Relaxed structures: TaW2MoP4

A uniaxial stress strained TaW2MoP4 along [100]. Positive strain is tensile. Indices refer to the conventional cell of the ordered crystal (Pmm2). The atoms and the rest of the lattice relaxed, so that the only stress is the imposed one.

TaW2MoP4 (Pmm2), +1% uniaxial strain along [100], relaxed in PBE (VASP):
{"group": "Pmm2", "cell": {"a": 3.292, "b": 6.454, "c": 5.644}, "sites": [["Mo", "1c", 0.5, 0, 0.5036], ["P", "2g", 0, 0.2488, 0.6627], ["P", "2h", 0.5, 0.2446, 0.1691], ["Ta", "1b", 0, 0.5, 0.9995], ["W", "1a", 0, 0, 0.9976], ["W", "1d", 0.5, 0.5, 0.5025]]}

TaW2MoP4 (Pmm2), +2% uniaxial strain along [100], relaxed in PBE (VASP):
{"group": "Pmm2", "cell": {"a": 3.325, "b": 6.438, "c": 5.631}, "sites": [["Mo", "1c", 0.5, 0, 0.5041], ["P", "2g", 0, 0.2487, 0.6621], ["P", "2h", 0.5, 0.2446, 0.1684], ["Ta", "1b", 0, 0.5, 0.0003], ["W", "1a", 0, 0, 0.9982], ["W", "1d", 0.5, 0.5, 0.5031]]}

TaW2MoP4 (Pmm2), +3% uniaxial strain along [100], relaxed in PBE (VASP):
{"group": "Pmm2", "cell": {"a": 3.358, "b": 6.422, "c": 5.617}, "sites": [["Mo", "1c", 0.5, 0, 0.5045], ["P", "2g", 0, 0.2487, 0.6615], ["P", "2h", 0.5, 0.2447, 0.1678], ["Ta", "1b", 0, 0.5, 0.0011], ["W", "1a", 0, 0, 0.9988], ["W", "1d", 0.5, 0.5, 0.5036]]}

TaW2MoP4 (Pmm2), +3% uniaxial strain along [100], other dimensions held, relaxed in PBE (VASP):
{"group": "Pmm2", "cell": {"a": 3.358, "b": 6.471, "c": 5.657}, "sites": [["Mo", "1c", 0.5, 0, 0.5043], ["P", "2g", 0, 0.2488, 0.662], ["P", "2h", 0.5, 0.2446, 0.1682], ["Ta", "1b", 0, 0.5, 0.0005], ["W", "1a", 0, 0, 0.9983], ["W", "1d", 0.5, 0.5, 0.5034]]}
